Relaxed structures: La2PdAl2

Films of La2PdAl2 were cut with (001) or (110) faces. Each has the bulk's composition, and bare surfaces. Indices refer to the conventional cell of the ordered crystal (C2/m). The in-plane lattice was held at the bulk's, and all atoms relaxed.

La2PdAl2 (C2/m), relaxed in PBEsol:
{"group": "C2/m", "cell": {"a": 10.852, "b": 4.643, "c": 10.116, "beta": 114.45}, "sites": [["Al", "4i", 0.099, 0, 0.953], ["Al", "4i", 0.1202, 0.5, 0.6151], ["La", "4i", 0.0792, 0, 0.3802], ["La", "4i", 0.1671, 0.5, 0.1952], ["Pd", "4i", 0.1516, 0.5, 0.8785]]}

The (001) surface of La2PdAl2 (C2/m), 9.2 Å film, relaxed in r2SCAN:
10
Lattice="4.7359 0 0 -2.3679 5.4468 0 0 0 20.0872" pbc="T T F"
La 0 2.396 6.189
Al 2.368 0.216 6.45
Pd 2.368 1.836 8.416
La 2.368 4.772 8.442
Al 0 2.452 9.494
Al 2.368 0.512 10.594
La 2.368 3.639 11.645
Pd 0 1.128 11.671
Al 0 2.748 13.637
La 2.368 0.567 13.898

The (001) surface of La2PdAl2 (C2/m), 9.2 Å film, relaxed in PBEsol:
10
Lattice="4.6433 0 0 -2.3217 5.4259 0 0 0 20.0872" pbc="T T F"
La 0 2.35 6.295
Al 2.322 0.147 6.505
Pd 2.322 1.832 8.424
La 2.322 4.78 8.497
Al 0 2.5 9.507
Al 2.322 0.453 10.581
La 2.322 3.598 11.59
Pd 0 1.12 11.663
Al 0 2.805 13.582
La 2.322 0.602 13.793

The (110) surface of La2PdAl2 (C2/m), 8.4 Å film, relaxed in r2SCAN:
20
Lattice="5.9392 0.0132 0 -2.0418 9.5362 0 0 0 20.3939" pbc="T T F"
Al 1.873 4.02 6.471
La -1.683 8.647 6.758
Pd 1.416 1.754 7.249
La 4.884 4.284 7.543
Al 3.381 0.313 7.667
La 1.399 6.562 8.212
Al 5.51 1.416 8.912
Pd -0.587 9.192 9.381
Al 4.413 6.87 9.636
La 2.328 3.025 9.651
La 2.003 8.826 10.743
Al -0.082 4.982 10.758
Pd 4.918 2.659 11.013
Al 0.863 0.899 11.482
La 2.932 5.289 12.182
Al 2.992 2.002 12.727
La -0.553 7.568 12.85
Pd 4.957 0.561 13.145
La 0.076 3.191 13.636
Al 2.459 7.831 13.923

The (110) surface of La2PdAl2 (C2/m), 8.4 Å film, relaxed in PBEsol:
20
Lattice="5.9017 -0.001 0 -2.0514 9.3558 0 0 0 20.3939" pbc="T T F"
Al 1.862 3.984 6.506
La -1.729 8.412 6.807
Pd 1.37 1.712 7.243
La 4.845 4.193 7.602
Al 3.345 0.309 7.671
La 1.362 6.461 8.27
Al 5.461 1.367 8.915
Pd -0.599 9.026 9.383
La 2.308 2.972 9.643
Al 4.337 6.717 9.642
Al -0.061 4.894 10.752
La 1.968 8.639 10.751
Pd 4.875 2.585 11.011
Al 0.867 0.888 11.478
La 2.914 5.15 12.124
Al 2.982 1.946 12.723
La -0.569 7.418 12.792
Pd 4.957 0.543 13.151
La 0.103 3.2 13.587
Al 2.414 7.627 13.888
